Crystal record: Ti4TaCo3 (P4/mmm)

Ti4TaCo3 was derived from Ti4MoCo3 (P4/mmm) by replacing Mo by Ta.

How was it computed?
We optimised the atoms and lattice with plane-wave r2SCAN, keeping the symmetry. For comparison we relaxed it with PBEsol and the machine-learned potential PET-OMat-S.

Computing times, on virtual CPUs of a shared AMD EPYC server
Method | k-points | One run
r2SCAN | 13×13×4 | 66 s on 1 CPU
PBEsol | 13×13×4 | 44 s on 1 CPU
r2SCAN+rVV10 | 13×13×4 | 54 s on 1 CPU
PET-OMat-S | n/a | under 1 s on 1 CPU
One run is the wall time to compute the 8-atom cell from scratch, at fixed geometry with those k-points, plus any analysis of its bands, orbitals and charges, which differs between methods.

The properties listed below are for a state with no moment on Co. The density of states is a broadened average over interpolated bands, and can be 20% or more from the value at the Fermi level itself. A review of the runs doubts the formation energy from r2SCAN and r2SCAN+rVV10, as a missing or small moment may come from starting with too little spin, or none.

What does the calculation predict?
Property | Method and value
Formation energy (eV/atom) | r2SCAN gives −0.207, PBEsol gives −0.304, PET-OMat-S gives −0.292
Volume per atom (Å³) | r2SCAN gives 14.01, PBEsol gives 13.72, PET-OMat-S gives 14.31
Bulk modulus (GPa) | PBEsol gives 185, PET-OMat-S gives 155
Density of states at E_F (states/eV per atom) | r2SCAN gives 0.98, PBEsol gives 1.01
Shear modulus (GPa) | PBEsol gives 57, PET-OMat-S gives 53
Debye temperature from elasticity (K) | PBEsol gives 366, PET-OMat-S gives 355

It has no band gap in r2SCAN, and the states at the Fermi level are mainly Ti d and Co d.

What is known of its stability?
At 0 K, r2SCAN finds no imaginary vibration at the zone centre.

Where are the atoms?
The crystal is tetragonal (P4/mmm). Its primitive cell in JSON:
{"lattice_angstrom": [[2.9953, 0.0, 0.0], [0.0, 2.9953, 0.0], [0.0, 0.0, 12.4956]], "species": ["Ti", "Ti", "Ti", "Ti", "Co", "Co", "Co", "Ta"], "fractional": [[0.0, 0.0, 0.1524], [0.0, 0.0, 0.8476], [0.0, 0.0, 0.3848], [0.0, 0.0, 0.6152], [0.5, 0.5, 0.5], [0.5, 0.5, 0.2731], [0.5, 0.5, 0.7269], [0.5, 0.5, 0.0]]}